HfMoTiO6 (P3m1)

HfMoTiO6 was built from HfZrTiO6 (P3m1; itself made from HfO2 by substitution) by replacing Zr by Mo.

Structure relaxed by LDA in the program Quantum ESPRESSO. Also run on that structure: mBJ (VASP). Relaxed separately: the machine-learned potential MACE-MPA-0.

Computing times, on virtual CPUs of a shared server
Method | k-points | One run
LDA (Quantum ESPRESSO) | 10×10×4 | 2.3 min on 8 CPUs
mBJ (VASP) | 10×10×4 | not given
MACE-MPA-0 | n/a | under 1 s on 1 CPU
One run is the wall time to compute the 9-atom cell from scratch, at fixed geometry with those k-points, plus any analysis of its bands, orbitals and charges, which differs between methods.

A machine-learned potential finds that this structure, once disturbed, distorts and gains at least 81 meV per atom. The spins were started parallel, and another order may lie lower.

The crystal is trigonal (P3m1). Its primitive cell in JSON:
{"lattice_angstrom": [[3.4405, 0.0, 0.0], [-1.7202, 2.9795, 0.0], [0.0, 0.0, 8.4302]], "species": ["O", "O", "O", "O", "O", "O", "Ti", "Mo", "Hf"], "fractional": [[0.0, 0.0, 0.7592], [0.6667, 0.3333, 0.9274], [0.6667, 0.3333, 0.4071], [0.3333, 0.6667, 0.5781], [0.3333, 0.6667, 0.0834], [0.0, 0.0, 0.244], [0.0, 0.0, 0.0043], [0.3333, 0.6667, 0.3252], [0.6667, 0.3333, 0.6713]]}

Property | LDA | mBJ | MACE-MPA-0
Band gap (eV) | 0.02 | 1.61 | n/a
Formation energy (eV/atom) | −3.034 | n/a | n/a
Spin moment per atom (μB) | 0.22 | 0.22 | n/a
Volume per atom (Å³) | 9.60 | n/a | 10.42

The LDA gap is so narrow that the bands may be crossed or inverted.

At 0 K, MACE-MPA-0 finds it unstable, with imaginary vibration at the zone centre (down to 51i cm⁻¹).